Crystal record: WVTe4 (R3m)

WVTe4 was derived from WMoS4 (R3m; itself made from MoS2 by substitution) by replacing S by Te, then replacing Mo by V.

We optimised the atoms and lattice with plane-wave r2SCAN+rVV10 in our DFT code, keeping the symmetry. We then ran the hybrid HSE06 (our DFT code) and the hybrid HSEsol (our DFT code) on the result. For comparison we relaxed it with rVV10 (our DFT code).

Computing times, on virtual CPUs of a shared AMD EPYC server
Method | k-points | One run
r2SCAN+rVV10 (our DFT code) | 12×12×12 | 94 s on 8 CPUs
r2SCAN+rVV10 (VASP) | 12×12×12 | not given
rVV10 (our DFT code) | 12×12×12 | 4.8 min on 2 CPUs
TM (VASP) | 12×12×12 | not given
r2SCAN (our DFT code) | 12×12×12 | 2.7 min on 2 CPUs
HSEsol (our DFT code) | 7×7×7 | 86 s on 12 CPUs
HSE06 (our DFT code) | 7×7×7 | 87 s on 12 CPUs
PBEsol+DMFT (w2dynamics) | 12×12×12 | not given
One run is the wall time to compute the 6-atom cell from scratch, at fixed geometry with those k-points, plus any analysis of its bands, orbitals and charges, which differs between methods. DMFT's k-points and times are for primitive cells, which can have fewer atoms, and one run covers its bands and all the iterations of its loop.

Spin-orbit coupling is left out of the properties listed below, though the crystal holds Te and W. HSEsol is HSE06's screened hybrid on PBEsol in place of PBE. Bulk WVTe4 was computed with parallel spins. At its relaxed geometry under rVV10, the lower of two antiparallel starts ends within 15 meV per magnetic atom, so the true order is left open. That test may not hold for r2SCAN+rVV10, which finds much larger moments.

The crystal is trigonal (R3m). Its primitive cell in POSCAR format:
WVTe4
1.0
1.7869 3.0951 0
-1.7869 3.0951 0
0 -2.0634 14.0994
Te V W
4 1 1
Direct
0.2926 0.2926 0.8778
0.3749 0.3749 0.1248
0.7909 0.7909 0.3726
0.8753 0.8753 0.6259
0.0005 0.0005 0.0015
0.4998 0.4998 0.4993

V has 6 Te at 2.70 Å.

Method | Band gap (eV) | Formation energy (eV/atom) | Spin moment per atom (μB) | Volume per atom (Å³)
r2SCAN+rVV10 | 0.06 | −0.242 | 0.17 | 25.99
HSE06 | 0.39 | n/a | 0.17 | n/a
rVV10 | 0.00 | −0.099 | 0.16 | 26.68
HSEsol | 0.39 | n/a | 0.17 | n/a

The r2SCAN+rVV10 gap is so narrow that the bands may be crossed or inverted. Dynamical mean-field theory (PBEsol+DMFT in w2dynamics; U = 4.9 eV and J = 0.64 eV on V d; a static U of 2 eV on Te p) describes the paramagnet at 600 K. Such results depend on U and J, and some true Mott insulators stay metals. The paramagnet is a metal whose quasiparticles are damped, so its mass enhancement is rough. It has a mass enhancement of 1.7 and unscreened d moments of up to 0.8 μB.